Relaxed structures: Hf5Fe2Au

In Hf5Fe2Au, one Hf atom in 20 (14-fold site) was replaced by Zr or Nb. All runs used one cell of 32 atoms, in which the atoms and the lattice relaxed.

Hf5Fe2Au (I4/mcm), relaxed in HSE06:
{"group": "I4/mcm", "cell": {"a": 7.282, "c": 11.151}, "sites": [["Au", "4a", 0, 0, 0.25], ["Fe", "8h", 0.1363, 0.3637, 0], ["Hf", "4c", 0, 0, 0], ["Hf", "16l", 0.1514, 0.3486, 0.3625]]}

Hf5Fe2Au (I4/mcm), relaxed in HISS:
{"group": "I4/mcm", "cell": {"a": 7.349, "c": 10.958}, "sites": [["Au", "4a", 0, 0, 0.25], ["Fe", "8h", 0.1348, 0.3652, 0], ["Hf", "4c", 0, 0, 0], ["Hf", "16l", 0.149, 0.351, 0.3602]]}

Zr substituting for Hf (14-fold site) in Hf5Fe2Au (I4/mcm), 1 in 20, relaxed in r2SCAN:
{"group": "P4/m", "cell": {"a": 7.199, "c": 11.322}, "sites": [["Au", "2g", 0, 0, 0.2506], ["Au", "2h", 0.5, 0.5, 0.2507], ["Fe", "4j", 0.1367, 0.3642, 0], ["Fe", "4k", 0.1364, 0.636, 0.5], ["Hf", "1b", 0, 0, 0.5], ["Hf", "1c", 0.5, 0.5, 0], ["Hf", "1d", 0.5, 0.5, 0.5], ["Hf", "8l", 0.1534, 0.3454, 0.362], ["Hf", "8l", 0.1551, 0.6518, 0.1386], ["Zr", "1a", 0, 0, 0]]}

Zr substituting for Hf (14-fold site) in Hf5Fe2Au (I4/mcm), 1 in 20, relaxed in PBEsol:
{"group": "P4/m", "cell": {"a": 7.102, "c": 11.367}, "sites": [["Au", "2g", 0, 0, 0.2504], ["Au", "2h", 0.5, 0.5, 0.2507], ["Fe", "4j", 0.1366, 0.3642, 0], ["Fe", "4k", 0.1364, 0.6361, 0.5], ["Hf", "1b", 0, 0, 0.5], ["Hf", "1c", 0.5, 0.5, 0], ["Hf", "1d", 0.5, 0.5, 0.5], ["Hf", "8l", 0.1543, 0.3446, 0.3613], ["Hf", "8l", 0.1558, 0.653, 0.1393], ["Zr", "1a", 0, 0, 0]]}

Zr substituting for Hf (14-fold site) in Hf5Fe2Au (I4/mcm), 1 in 20, relaxed in HSE06:
{"group": "P4/m", "cell": {"a": 7.283, "c": 11.159}, "sites": [["Au", "2g", 0, 0, 0.2503], ["Au", "2h", 0.5, 0.5, 0.2504], ["Fe", "4j", 0.1361, 0.364, 0], ["Fe", "4k", 0.1364, 0.6359, 0.5], ["Hf", "1b", 0, 0, 0.5], ["Hf", "1c", 0.5, 0.5, 0], ["Hf", "1d", 0.5, 0.5, 0.5], ["Hf", "8l", 0.151, 0.348, 0.3626], ["Hf", "8l", 0.1522, 0.6497, 0.1379], ["Zr", "1a", 0, 0, 0]]}

Zr substituting for Hf (14-fold site) in Hf5Fe2Au (I4/mcm), 1 in 20, relaxed in HISS:
{"group": "P4/m", "cell": {"a": 7.354, "c": 10.96}, "sites": [["Au", "2g", 0, 0, 0.2503], ["Au", "2h", 0.5, 0.5, 0.2502], ["Fe", "4j", 0.1346, 0.3654, 0], ["Fe", "4k", 0.1355, 0.6339, 0.5], ["Hf", "1b", 0, 0, 0.5], ["Hf", "1c", 0.5, 0.5, 0], ["Hf", "1d", 0.5, 0.5, 0.5], ["Hf", "8l", 0.1482, 0.3502, 0.3601], ["Hf", "8l", 0.1496, 0.6476, 0.1401], ["Zr", "1a", 0, 0, 0]]}

Nb substituting for Hf (14-fold site) in Hf5Fe2Au (I4/mcm), 1 in 20, relaxed in r2SCAN:
{"group": "P4/m", "cell": {"a": 7.162, "c": 11.354}, "sites": [["Au", "2g", 0, 0, 0.2485], ["Au", "2h", 0.5, 0.5, 0.2499], ["Fe", "4j", 0.1327, 0.3586, 0], ["Fe", "4k", 0.1368, 0.6356, 0.5], ["Hf", "1b", 0, 0, 0.5], ["Hf", "1c", 0.5, 0.5, 0], ["Hf", "1d", 0.5, 0.5, 0.5], ["Hf", "8l", 0.1534, 0.3449, 0.3619], ["Hf", "8l", 0.1551, 0.6539, 0.1379], ["Nb", "1a", 0, 0, 0]]}

Nb substituting for Hf (14-fold site) in Hf5Fe2Au (I4/mcm), 1 in 20, relaxed in PBEsol:
{"group": "P4/m", "cell": {"a": 7.059, "c": 11.427}, "sites": [["Au", "2g", 0, 0, 0.2492], ["Au", "2h", 0.5, 0.5, 0.2495], ["Fe", "4j", 0.1332, 0.3601, 0], ["Fe", "4k", 0.1363, 0.6353, 0.5], ["Hf", "1b", 0, 0, 0.5], ["Hf", "1c", 0.5, 0.5, 0], ["Hf", "1d", 0.5, 0.5, 0.5], ["Hf", "8l", 0.1551, 0.3443, 0.361], ["Hf", "8l", 0.1553, 0.6563, 0.1385], ["Nb", "1a", 0, 0, 0]]}

Nb substituting for Hf (14-fold site) in Hf5Fe2Au (I4/mcm), 1 in 20, relaxed in HSE06:
{"group": "P4/m", "cell": {"a": 7.239, "c": 11.199}, "sites": [["Au", "2g", 0, 0, 0.2468], ["Au", "2h", 0.5, 0.5, 0.2502], ["Fe", "4j", 0.1317, 0.3579, 0], ["Fe", "4k", 0.1372, 0.6349, 0.5], ["Hf", "1b", 0, 0, 0.5], ["Hf", "1c", 0.5, 0.5, 0], ["Hf", "1d", 0.5, 0.5, 0.5], ["Hf", "8l", 0.1501, 0.3464, 0.3625], ["Hf", "8l", 0.154, 0.6502, 0.1371], ["Nb", "1a", 0, 0, 0]]}

Nb substituting for Hf (14-fold site) in Hf5Fe2Au (I4/mcm), 1 in 20, relaxed in HISS:
{"group": "P4/m", "cell": {"a": 7.318, "c": 10.973}, "sites": [["Au", "2g", 0, 0, 0.2457], ["Au", "2h", 0.5, 0.5, 0.2507], ["Fe", "4j", 0.1286, 0.358, 0], ["Fe", "4k", 0.1393, 0.6299, 0.5], ["Hf", "1b", 0, 0, 0.5], ["Hf", "1c", 0.5, 0.5, 0], ["Hf", "1d", 0.5, 0.5, 0.5], ["Hf", "8l", 0.1444, 0.3461, 0.3598], ["Hf", "8l", 0.1533, 0.6449, 0.1397], ["Nb", "1a", 0, 0, 0]]}
